Relaxed structures: TaW2MoSe8

In TaW2MoSe8, one Se atom in 16 (next to 1 Mo and 2 W) was replaced by P, Cl or Bi. All runs used one cell of 24 atoms, in which the atoms and the lattice relaxed.

P substituting for Se (next to 1 Mo and 2 W) in TaW2MoSe8 (Pmm2), 1 in 16, relaxed in PBE+D3(BJ) (VASP):
24
Lattice="-6.639 0 0 3.3195 0.0065 5.7503 0 12.4962 0.0143" pbc="T T T"
W -3.341 0.035 0.957
W 0.021 0.035 0.957
Se -3.333 4.509 0.967
Se 0.013 4.509 0.967
Se -3.317 7.963 0.954
Se -0.002 7.963 0.954
P -4.979 1.533 1.909
Se -1.66 1.681 1.907
Ta -1.66 6.235 1.877
Ta -4.979 6.251 1.89
Se -4.979 10.837 1.929
Se -1.66 10.872 1.936
Mo -1.66 0.035 3.833
Mo 1.66 0.036 3.81
Se -1.66 4.584 3.863
Se 1.66 4.572 3.852
Se -1.66 7.892 3.861
Se 1.66 7.906 3.864
Se -3.322 1.69 4.785
Se 0.003 1.69 4.785
W -3.327 6.236 4.848
W 0.007 6.236 4.848
Se -3.313 10.87 4.796
Se -0.007 10.87 4.796

Cl substituting for Se (next to 1 Mo and 2 W) in TaW2MoSe8 (Pmm2), 1 in 16, relaxed in PBE+D3(BJ) (VASP):
24
Lattice="-6.6129 0 0 3.3064 -0.0001 5.7322 0 12.5026 -0.0002" pbc="T T T"
W -3.303 0.01 0.948
W -0.003 0.01 0.948
Se -3.307 4.545 0.933
Se 0 4.545 0.933
Se -3.307 7.955 0.932
Se 0 7.955 0.932
Cl -4.96 1.579 1.905
Se -1.653 1.686 1.921
Ta -4.96 6.25 1.901
Ta -1.653 6.251 1.901
Se -4.96 10.84 1.915
Se -1.653 10.833 1.898
Mo -1.653 0.001 3.835
Mo 1.653 0.018 3.834
Se -1.653 4.57 3.838
Se 1.653 4.566 3.837
Se -1.653 7.934 3.839
Se 1.653 7.932 3.837
Se -3.301 1.694 4.781
Se -0.006 1.694 4.781
W -3.308 6.25 4.78
W 0.002 6.25 4.78
Se -3.323 10.829 4.787
Se 0.016 10.829 4.787

Bi substituting for Se (next to 1 Mo and 2 W) in TaW2MoSe8 (Pmm2), 1 in 16, relaxed in PBE+D3(BJ) (VASP):
24
Lattice="-6.6228 0 0 3.3114 0.0091 5.7588 0 12.8603 0.02" pbc="T T T"
Se -3.303 4.771 0.958
Se -0.009 4.771 0.958
Se -3.31 8.172 0.96
Se -0.002 8.172 0.96
W -3.344 12.766 0.957
W 0.033 12.766 0.957
Se -1.656 1.577 1.906
Bi -4.967 2.099 1.923
Ta -4.967 6.471 1.924
Se -4.967 11.115 1.938
Se -1.656 11.131 1.922
Ta -1.656 6.474 1.961
Mo 1.656 12.778 3.844
Se -1.656 4.755 3.878
Se 1.656 4.815 3.898
Se 1.656 8.138 3.883
Se -1.656 8.186 3.874
Mo -1.656 12.796 3.86
Se -3.304 1.603 4.781
Se -0.008 1.603 4.781
W -3.271 6.479 4.82
W -0.041 6.479 4.82
Se -3.314 11.118 4.811
Se 0.002 11.118 4.811
